Relaxed structures: SnGe2N4

In SnGe2N4, a fraction x of the Ge atoms was replaced by Si. Every composition used one cell of 14 atoms with 4 of these sites, and the atoms and the lattice relaxed.

SnGe2N4 (Pm), relaxed in r2SCAN:
{"group": "Pm", "cell": {"a": 8.194, "b": 3.193, "c": 8.262, "beta": 118.23}, "sites": [["Ge", "1a", 0.4083, 0, 0.1687], ["Ge", "1a", 0.8407, 0, 0.2373], ["Ge", "1b", 0.1706, 0.5, 0.7753], ["Ge", "1b", 0.2356, 0.5, 0.407], ["N", "1a", 0.0407, 0, 0.7301], ["N", "1a", 0.2961, 0, 0.3228], ["N", "1a", 0.6619, 0, 0.3102], ["N", "1a", 0.7148, 0, 0.9887], ["N", "1b", 0.313, 0.5, 0.6585], ["N", "1b", 0.3452, 0.5, 0.0271], ["N", "1b", 0.6503, 0.5, 0.6346], ["N", "1b", 0.9778, 0.5, 0.3149], ["Sn", "1a", 0.7592, 0, 0.5839], ["Sn", "1b", 0.5858, 0.5, 0.8407]]}

SnGe2N4 (Pm), relaxed in r2SCAN+SOC:
{"group": "Pm", "cell": {"a": 8.195, "b": 3.193, "c": 8.26, "beta": 118.23}, "sites": [["Ge", "1a", 0.4084, 0, 0.1689], ["Ge", "1a", 0.8406, 0, 0.2373], ["Ge", "1b", 0.1707, 0.5, 0.7754], ["Ge", "1b", 0.2353, 0.5, 0.4068], ["N", "1a", 0.0409, 0, 0.7301], ["N", "1a", 0.2961, 0, 0.3228], ["N", "1a", 0.662, 0, 0.3103], ["N", "1a", 0.7146, 0, 0.9886], ["N", "1b", 0.313, 0.5, 0.6584], ["N", "1b", 0.3453, 0.5, 0.0272], ["N", "1b", 0.6505, 0.5, 0.6347], ["N", "1b", 0.9777, 0.5, 0.3147], ["Sn", "1a", 0.7594, 0, 0.5842], ["Sn", "1b", 0.5857, 0.5, 0.8406]]}

Sn2SiGe3N8 (Pm), relaxed in r2SCAN:
{"group": "Pm", "cell": {"a": 8.055, "b": 3.159, "c": 8.147, "beta": 117.46}, "sites": [["Ge", "1a", 0.8418, 0, 0.2349], ["Ge", "1b", 0.1708, 0.5, 0.7859], ["Ge", "1b", 0.2414, 0.5, 0.4084], ["N", "1a", 0.0372, 0, 0.7395], ["N", "1a", 0.2995, 0, 0.3159], ["N", "1a", 0.6514, 0, 0.2986], ["N", "1a", 0.7284, 0, 0.9849], ["N", "1b", 0.312, 0.5, 0.6619], ["N", "1b", 0.348, 0.5, 0.0405], ["N", "1b", 0.637, 0.5, 0.6213], ["N", "1b", 0.9801, 0.5, 0.3199], ["Si", "1a", 0.4099, 0, 0.1711], ["Sn", "1a", 0.7554, 0, 0.5763], ["Sn", "1b", 0.5871, 0.5, 0.8408]]}

Sn2SiGe3N8 (Pm), relaxed in PBEsol:
{"group": "Pm", "cell": {"a": 8.033, "b": 3.158, "c": 8.117, "beta": 117.24}, "sites": [["Ge", "1a", 0.8472, 0, 0.237], ["Ge", "1b", 0.166, 0.5, 0.784], ["Ge", "1b", 0.2479, 0.5, 0.4104], ["N", "1a", 0.0318, 0, 0.742], ["N", "1a", 0.2997, 0, 0.3124], ["N", "1a", 0.6536, 0, 0.2985], ["N", "1a", 0.7354, 0, 0.9846], ["N", "1b", 0.3108, 0.5, 0.6628], ["N", "1b", 0.3513, 0.5, 0.0375], ["N", "1b", 0.6242, 0.5, 0.6159], ["N", "1b", 0.985, 0.5, 0.3235], ["Si", "1a", 0.4121, 0, 0.1691], ["Sn", "1a", 0.7498, 0, 0.5763], ["Sn", "1b", 0.5852, 0.5, 0.8459]]}

SnSiGeN4 (Pm), relaxed in r2SCAN:
{"group": "Pm", "cell": {"a": 8.066, "b": 3.123, "c": 8.177, "beta": 118.77}, "sites": [["Ge", "1a", 0.4048, 0, 0.166], ["Ge", "1b", 0.2266, 0.5, 0.4054], ["N", "1a", 0.0583, 0, 0.7325], ["N", "1a", 0.2912, 0, 0.3207], ["N", "1a", 0.6645, 0, 0.3064], ["N", "1a", 0.7195, 0, 0.9999], ["N", "1b", 0.3091, 0.5, 0.6615], ["N", "1b", 0.3363, 0.5, 0.0193], ["N", "1b", 0.6552, 0.5, 0.6361], ["N", "1b", 0.9628, 0.5, 0.3108], ["Si", "1a", 0.8345, 0, 0.2369], ["Si", "1b", 0.1778, 0.5, 0.7772], ["Sn", "1a", 0.7703, 0, 0.5851], ["Sn", "1b", 0.5891, 0.5, 0.8421]]}

SnSiGeN4 (Pm), relaxed in PBEsol:
{"group": "Pm", "cell": {"a": 8.06, "b": 3.124, "c": 8.168, "beta": 118.67}, "sites": [["Ge", "1a", 0.4063, 0, 0.1651], ["Ge", "1b", 0.2302, 0.5, 0.4063], ["N", "1a", 0.0554, 0, 0.7334], ["N", "1a", 0.2906, 0, 0.318], ["N", "1a", 0.6658, 0, 0.307], ["N", "1a", 0.7253, 0, 0.0008], ["N", "1b", 0.3086, 0.5, 0.6617], ["N", "1b", 0.3387, 0.5, 0.0177], ["N", "1b", 0.645, 0.5, 0.6305], ["N", "1b", 0.9657, 0.5, 0.3136], ["Si", "1a", 0.838, 0, 0.2394], ["Si", "1b", 0.1752, 0.5, 0.7759], ["Sn", "1a", 0.7669, 0, 0.5856], ["Sn", "1b", 0.5883, 0.5, 0.8452]]}

SnSiGeN4 (Pm), relaxed in r2SCAN+SOC:
{"group": "Pm", "cell": {"a": 8.066, "b": 3.123, "c": 8.177, "beta": 118.77}, "sites": [["Ge", "1a", 0.4048, 0, 0.166], ["Ge", "1b", 0.2266, 0.5, 0.4055], ["N", "1a", 0.0583, 0, 0.7323], ["N", "1a", 0.2912, 0, 0.3207], ["N", "1a", 0.6645, 0, 0.3064], ["N", "1a", 0.7195, 0, 0.9999], ["N", "1b", 0.3092, 0.5, 0.6616], ["N", "1b", 0.3362, 0.5, 0.0193], ["N", "1b", 0.6553, 0.5, 0.6361], ["N", "1b", 0.9628, 0.5, 0.3108], ["Si", "1a", 0.8345, 0, 0.237], ["Si", "1b", 0.1777, 0.5, 0.7772], ["Sn", "1a", 0.7703, 0, 0.585], ["Sn", "1b", 0.5892, 0.5, 0.8421]]}

Sn2Si3GeN8 (Pm), relaxed in r2SCAN:
{"group": "Pm", "cell": {"a": 7.92, "b": 3.091, "c": 8.06, "beta": 117.94}, "sites": [["Ge", "1b", 0.2324, 0.5, 0.407], ["N", "1a", 0.0552, 0, 0.7427], ["N", "1a", 0.2944, 0, 0.3138], ["N", "1a", 0.6532, 0, 0.2942], ["N", "1a", 0.7337, 0, 0.9971], ["N", "1b", 0.3082, 0.5, 0.6651], ["N", "1b", 0.3399, 0.5, 0.0321], ["N", "1b", 0.6421, 0.5, 0.6229], ["N", "1b", 0.9647, 0.5, 0.3154], ["Si", "1a", 0.4057, 0, 0.1676], ["Si", "1a", 0.8353, 0, 0.2349], ["Si", "1b", 0.1778, 0.5, 0.7875], ["Sn", "1a", 0.7665, 0, 0.5771], ["Sn", "1b", 0.5908, 0.5, 0.8426]]}

Sn2Si3GeN8 (Pm), relaxed in PBEsol:
{"group": "Pm", "cell": {"a": 7.908, "b": 3.092, "c": 8.054, "beta": 117.89}, "sites": [["Ge", "1b", 0.2372, 0.5, 0.4086], ["N", "1a", 0.0516, 0, 0.7431], ["N", "1a", 0.2942, 0, 0.3112], ["N", "1a", 0.6545, 0, 0.2942], ["N", "1a", 0.7396, 0, 0.9979], ["N", "1b", 0.3079, 0.5, 0.6657], ["N", "1b", 0.3412, 0.5, 0.0303], ["N", "1b", 0.6321, 0.5, 0.6182], ["N", "1b", 0.9681, 0.5, 0.3183], ["Si", "1a", 0.4067, 0, 0.166], ["Si", "1a", 0.8394, 0, 0.2374], ["Si", "1b", 0.1748, 0.5, 0.786], ["Sn", "1a", 0.7623, 0, 0.5769], ["Sn", "1b", 0.5905, 0.5, 0.8462]]}

SnSi2N4 (Pm), relaxed in PBEsol:
{"group": "Pm", "cell": {"a": 7.795, "b": 3.063, "c": 7.895, "beta": 116.83}, "sites": [["N", "1a", 0.0493, 0, 0.7505], ["N", "1a", 0.2937, 0, 0.322], ["N", "1a", 0.6589, 0, 0.2936], ["N", "1a", 0.7431, 0, 0.992], ["N", "1b", 0.2991, 0.5, 0.6553], ["N", "1b", 0.3448, 0.5, 0.0318], ["N", "1b", 0.6212, 0.5, 0.6107], ["N", "1b", 0.9805, 0.5, 0.3151], ["Si", "1a", 0.4093, 0, 0.172], ["Si", "1a", 0.8472, 0, 0.2349], ["Si", "1b", 0.1723, 0.5, 0.7872], ["Si", "1b", 0.2372, 0.5, 0.4103], ["Sn", "1a", 0.7615, 0, 0.5787], ["Sn", "1b", 0.5819, 0.5, 0.846]]}
